Orthorhombic TiVMo2N2 from first principles

The starting structure is that of Ti2N (P4_2/mnm), with 1/2 of the Ti replaced by Mo and 1/4 of the Ti replaced by V in one ordered arrangement.

Method
We optimised the atoms and lattice with plane-wave r2SCAN in our DFT code, keeping the symmetry. We then ran RPA@r2SCAN (VASP) on the result. For comparison we relaxed it with the hybrid HSE06 (our DFT code) and PBEsol (our DFT code).

Computing times, on virtual CPUs of a shared AMD EPYC server
Method | k-points | One run
r2SCAN (our DFT code) | 13×8×8 | 86 s on 1 CPU
r2SCAN (VASP) | 13×8×8 | not given
PBEsol (our DFT code) | 13×8×8 | 56 s on 1 CPU
SCAN+rVV10 (VASP) | 13×8×8 | not given
r2SCAN+SOC (our DFT code) | 13×8×8 | 2.5 min on 4 CPUs
HSE06 (our DFT code) | 11×7×7 | 72 s on 4 CPUs
HISS (our DFT code) | 11×7×7 | 64 s on 4 CPUs
RPA@r2SCAN (VASP) | n/a | not given
PBEsol+DMFT (w2dynamics) | 14×8×8 | not given
One run is the wall time to compute the 6-atom cell from scratch, at fixed geometry with those k-points, plus any analysis of its bands, orbitals and charges, which differs between methods. The RPA's time for a cell covers about twenty starts of its program, on the primitive cell and several k-meshes, which count as one run. DMFT's k-points and times are for primitive cells, which can have fewer atoms, and one run covers its bands and all the iterations of its loop.

A machine-learned potential finds that this structure, once disturbed, distorts and gains at least 69 meV per atom. The RPA's numerical error is about 5 meV per atom in a crystal with a clear gap and 15 in one without, or at times three times that, so it doesn't resolve smaller differences. HSE06 tends to make a metal's bands too wide and its moments too large, so a GGA is often nearer to measurement. The density of states is a broadened average over interpolated bands, and can be 20% or more from the value at the Fermi level itself.

Structure
The crystal is orthorhombic (Amm2). Its primitive cell in POSCAR format:
TiVMo2N2
1.0
2.9258 0 0
0 3.6008 3.3585
0 -3.6008 3.3585
N Ti V Mo
2 1 1 2
Direct
0.5 0.4892 0.4892
0 0.0076 0.0076
0 0.7091 0.7091
0 0.2912 0.2912
0.5 0.7845 0.2185
0.5 0.2185 0.7845

Properties
Property | r2SCAN | HSE06 | PBEsol | RPA@r2SCAN
Formation energy (eV/atom) | −0.790 | −0.738 | −0.841 | −0.688
Volume per atom (Å³) | 11.79 | 11.55 | 11.58 | n/a
Density of states at E_F (states/eV per atom) | 0.59 | 0.43 | 0.62 | n/a
Highest phonon at Γ (cm⁻¹) | n/a | n/a | 720 | n/a

It has no band gap in r2SCAN, and the states at the Fermi level are mainly Mo d and V d. It has none in HSE06 or HISS either. Dynamical mean-field theory (PBEsol+DMFT in w2dynamics; U = 3.7 eV and J = 0.53 eV on Mo d; U = 4.6 eV and J = 0.57 eV on Ti d; U = 5.8 eV and J = 0.64 eV on V d; a static U of 6 eV on N p) describes the paramagnet at 600 K. Such results depend on U and J, and some true Mott insulators stay metals. The paramagnet is a Fermi liquid. It has a mass enhancement of 1.2 and no large unscreened d moment.

Stability
At 0 K, PBEsol finds it unstable, with imaginary vibration at the zone centre (down to 73i cm⁻¹).